Relaxed structures: CaAl2O4

In CaAl2O4, one O atom in 16 (site 3 of 4) was replaced by H or Br. All runs used one cell of 28 atoms, in which the atoms and the lattice relaxed.

H substituting for O (site 3 of 4) in CaAl2O4 (P21/m), 1 in 16, spin-polarized, relaxed in HSE06 (VASP):
28
Lattice="-5.5546 3.7638 0.0017 5.5546 3.7638 -0.0017 1.3747 -3.7638 -7.0229" pbc="T T T"
O 4.842 -0.941 -6.568
O -0.712 -0.941 -6.543
O 2.095 -0.941 -6.476
O 2.029 2.823 -6.527
Al -3.48 0.931 -6.231
Al 2.075 0.951 -6.233
Al 4.82 0.927 -6.117
Al -0.735 0.955 -6.116
O -2.162 0.863 -4.906
O 0.725 0.918 -4.938
O 3.393 1.019 -4.908
O 6.279 0.964 -4.939
Ca 2.175 -0.941 -4.049
Ca 2.032 2.823 -4.026
Ca -0.652 0.965 -3.07
Ca -0.652 4.681 -3.07
O 3.503 2.823 -2.159
O -4.848 2.823 -2.11
O 0.637 2.823 -2.054
H -2.109 2.823 -1.983
Al 2.112 2.823 -0.901
Al -3.51 2.823 -0.807
Al 4.834 2.823 -0.838
Al -0.655 2.823 -0.698
O -0.703 0.957 -0.537
O -3.47 4.698 -0.488
O -0.703 4.689 -0.537
O 2.084 4.712 -0.49

H substituting for O (site 3 of 4) in CaAl2O4 (P21/m), 1 in 16, spin-polarized, relaxed in PBEsol (VASP):
28
Lattice="-5.5717 3.7667 0.0135 5.5717 3.7667 -0.0135 1.3939 -3.7667 -6.9929" pbc="T T T"
O -0.7 -0.942 -6.516
O 4.872 -0.942 -6.534
O 2.052 2.825 -6.489
O 2.115 -0.942 -6.446
Al -3.474 0.936 -6.183
Al 2.098 0.947 -6.197
Al 4.85 0.928 -6.091
Al -0.722 0.956 -6.078
O -2.15 0.876 -4.853
O 0.745 0.918 -4.896
O 3.422 1.008 -4.867
O 0.745 4.732 -4.896
Ca 2.174 -0.942 -4.012
Ca 2.049 2.825 -4.002
Ca -0.641 0.942 -3.053
Ca -0.641 4.708 -3.053
O 3.516 2.825 -2.17
O 0.694 -0.942 -2.118
O 0.639 2.825 -2.071
H -2.096 2.825 -2.031
Al 2.116 2.825 -0.91
Al -3.526 2.825 -0.81
Al 4.845 2.825 -0.844
Al -0.658 2.825 -0.716
O -0.708 0.957 -0.542
O -3.483 4.703 -0.485
O -0.708 4.693 -0.542
O 2.089 4.714 -0.498

H substituting for O (site 3 of 4) in CaAl2O4 (P21/m), 1 in 16, spin-polarized, relaxed in r2SCAN (VASP):
28
Lattice="-5.5628 3.7551 0.0039 5.5628 3.7551 -0.0039 1.3796 -3.7551 -7.0251" pbc="T T T"
O 4.853 -0.939 -6.566
O -0.709 -0.939 -6.548
O 2.1 -0.939 -6.48
O 2.037 2.816 -6.528
Al -3.481 0.93 -6.229
Al 2.082 0.947 -6.233
Al 4.831 0.926 -6.121
Al -0.732 0.952 -6.117
O -2.159 0.864 -4.906
O 0.729 0.918 -4.939
O 3.403 1.014 -4.91
O 6.292 0.96 -4.943
Ca 2.177 -0.939 -4.037
Ca 2.034 2.816 -4.021
Ca -0.654 0.955 -3.073
Ca -0.654 4.677 -3.073
O 3.509 2.816 -2.158
O -4.858 2.816 -2.107
O 0.638 2.816 -2.058
H -2.11 2.816 -1.991
Al 2.114 2.816 -0.904
Al -3.515 2.816 -0.81
Al 4.841 2.816 -0.837
Al -0.656 2.816 -0.705
O -0.704 0.954 -0.538
O -3.476 4.688 -0.489
O -0.704 4.679 -0.538
O 2.087 4.7 -0.493

Br substituting for O (site 3 of 4) in CaAl2O4 (P21/m), 1 in 16, spin-polarized, relaxed in HSE06 (VASP):
28
Lattice="-5.6809 3.8009 0.0453 5.6809 3.8009 -0.0453 1.4603 -3.8009 -7.2652" pbc="T T T"
O -0.638 -0.95 -6.839
O 4.996 -0.95 -6.815
O 2.196 -0.95 -6.677
O 2.142 2.851 -6.693
Al -3.471 0.919 -6.386
Al 4.985 0.938 -6.362
Al 2.21 0.982 -6.432
Al -0.696 0.962 -6.316
O -2.126 0.888 -5.101
O 0.797 1.036 -5.143
O 3.555 1.012 -5.146
O 0.797 4.665 -5.143
Ca 1.625 -0.95 -4.458
Ca 2.284 2.851 -4.16
Ca -0.55 0.725 -3.169
Ca -0.55 4.976 -3.169
Br -2.165 2.851 -2.588
O 0.728 2.851 -2.064
O 3.597 2.851 -2.146
O -5.024 2.851 -1.955
Al 2.187 2.851 -0.924
Al 4.923 2.851 -0.8
Al -3.679 2.851 -0.676
Al -0.558 2.851 -0.681
O -0.686 0.962 -0.472
O -0.686 4.74 -0.472
O 2.125 4.765 -0.463
O -3.556 4.737 -0.417

Br substituting for O (site 3 of 4) in CaAl2O4 (P21/m), 1 in 16, spin-polarized, relaxed in PBEsol (VASP):
28
Lattice="-5.6914 3.805 0.0337 5.6914 3.805 -0.0337 1.4485 -3.805 -7.2087" pbc="T T T"
O -0.651 -0.951 -6.781
O 4.991 -0.951 -6.742
O 2.191 -0.951 -6.618
O 2.13 2.854 -6.637
Al 2.202 0.98 -6.368
Al -3.489 0.922 -6.335
Al 4.981 0.944 -6.297
Al -0.71 0.958 -6.264
O 0.783 1.031 -5.083
O 3.548 1.027 -5.075
O 0.783 4.677 -5.083
O -2.143 0.876 -5.042
Ca 1.608 -0.951 -4.39
Ca 2.253 2.854 -4.103
Ca -0.571 0.725 -3.148
Ca -0.571 4.983 -3.148
Br -2.155 2.854 -2.596
O 0.735 2.854 -2.077
O 3.612 2.854 -2.146
O -5.031 2.854 -1.99
Al 2.193 2.854 -0.919
Al 4.936 2.854 -0.789
Al -3.68 2.854 -0.698
Al -0.559 2.854 -0.694
O -0.686 0.961 -0.483
O -0.686 4.746 -0.483
O 2.133 4.769 -0.467
O -3.559 4.743 -0.433

Br substituting for O (site 3 of 4) in CaAl2O4 (P21/m), 1 in 16, spin-polarized, relaxed in r2SCAN (VASP):
28
Lattice="-5.6896 3.7908 0.0362 5.6896 3.7908 -0.0362 1.451 -3.7908 -7.2557" pbc="T T T"
O -0.65 -0.948 -6.826
O 4.993 -0.948 -6.799
O 2.188 -0.948 -6.667
O 2.135 2.843 -6.686
Al -3.487 0.917 -6.382
Al 2.202 0.978 -6.418
Al 4.981 0.935 -6.348
Al -0.709 0.96 -6.311
O -2.141 0.882 -5.095
O 0.784 1.036 -5.137
O 3.549 1.013 -5.131
O 0.784 4.651 -5.137
Ca 1.623 -0.948 -4.426
Ca 2.255 2.843 -4.136
Ca -0.56 0.721 -3.174
Ca -0.56 4.965 -3.174
Br -2.163 2.843 -2.585
O 0.735 2.843 -2.069
O 3.606 2.843 -2.142
O -5.027 2.843 -1.97
Al 2.193 2.843 -0.922
Al 4.935 2.843 -0.794
Al -3.682 2.843 -0.687
Al -0.559 2.843 -0.686
O -0.686 0.959 -0.477
O -0.686 4.728 -0.477
O 2.129 4.751 -0.461
O -3.56 4.726 -0.425
